Tetragonal RbMgH2F from first principles

RbMgH2F was modelled from RbCaH2F (P4/mmm) by replacing Ca by Mg.

How was it computed?
Our DFT code relaxed the cell in HSE06, with our DFT code's soft PAW datasets, plane waves to 420 eV, Gaussian smearing of 0.02 eV. That geometry also served for RPA@r2SCAN (VASP). A copy was also relaxed with r2SCAN (our DFT code).

Computing times, on virtual CPUs of a shared AMD EPYC server
Method | k-points | One run
HSE06 (our DFT code) | 5×5×5 | 20 s on 1 CPU
r2SCAN (our DFT code) | 5×5×5 | 13 s on 1 CPU
r2SCAN-L (VASP) | 5×5×5 | not given
r2SCAN+D3(BJ) (GPAW) | 5×5×5 | not given
CAM-B3LYP (our DFT code) | 4×4×4 | 22 s on 1 CPU
RPA@r2SCAN (VASP) | n/a | not given
HSE06+BSE (VASP) | 9×9×9 | not given
One run is the wall time to compute the 5-atom cell from scratch, at fixed geometry with those k-points, plus any analysis of its bands, orbitals and charges, which differs between methods. Semilocal runs correct the energies, forces and stresses of CAM-B3LYP (our DFT code) for a coarse k-mesh, and a single run's time leaves them out. The time of a method with +BSE in its name includes its semilocal bands and screening, but not the run whose gap it borrows. The RPA's time for a cell covers about twenty starts of its program, on the primitive cell and several k-meshes, which count as one run.

The RPA's numerical error is about 5 meV per atom in a crystal with a clear gap and 15 in one without, or at times three times that, so it doesn't resolve smaller differences.

What does the calculation predict?
Property | HSE06 | r2SCAN | RPA@r2SCAN
Band gap (eV) | 3.80 | 3.39 | n/a
Formation energy (eV/atom) | −1.279 | −1.381 | −1.390
Volume per atom (Å³) | 13.77 | 13.63 | n/a
Harmonic-mean electron mass (m_e) | n/a | 0.417 | n/a
Harmonic-mean hole mass (m_e) | n/a | 0.69 | n/a

In HSE06 the gap is indirect. CAM-B3LYP typically makes a semiconductor's gap 2.5 eV too wide. The hybrid CAM-B3LYP in our DFT code disagrees on the band gap, giving 6.90 eV. All-electron LDA in the program Elk disagrees on the band gap, giving 2.24 eV. Excitons were added by the Bethe-Salpeter equation (HSE06+BSE, in VASP), on r2SCAN bands moved rigidly to the gap of HSE06. In tests, such excitons' binding energies lay 10 to 90% above those of published calculations. The ions are held still. In a polar crystal their screening weakens the real binding, at times severalfold if it is well under 1 eV. The equation's k-mesh and limited bands can put its refractive index 5% off, or 10% near the absorption edge. HSE06's gap is often 1 to 3 eV too narrow in a wide-gap crystal, and about 1 eV in a thin film, which puts the excitons too low by as much, and an index up to 15% too high. In HSE06+BSE, the lowest direct exciton's binding energy is 0.63 eV, the lowest bright exciton's energy is 4.29 eV and the mean refractive index at 589 nm is 1.89. The binding energy counts from the smallest direct gap, and that exciton is bright. The cohesive energies that follow leave out zero-point motion and spin-orbit coupling. Auxiliary-field quantum Monte Carlo (AFQMC, in our DFT code with VASP) gives a cohesive energy of 3.00 ± 0.05 eV/atom at the HSE06 geometry, while PBEsol gives 2.96, r2SCAN gives 2.98, Hartree-Fock gives 2.16 and the RPA on Hartree-Fock's orbitals gives 2.83.

What is known of its stability?
At 0 K, HSE06 finds no imaginary vibration at the zone centre.

Where are the atoms?
The crystal is tetragonal (P4/mmm). Its primitive cell in POSCAR format:
RbMgH2F
1.0
4.1015 0 0
0 0 -4.1015
0 4.0927 0
H F Mg Rb
2 1 1 1
Direct
0 0.5 0.5
0.5 0 0.5
0.5 0.5 0
0.5 0.5 0.5
0 0 0

Mg has 2 F at 2.05 and 4 H at 2.05 Å.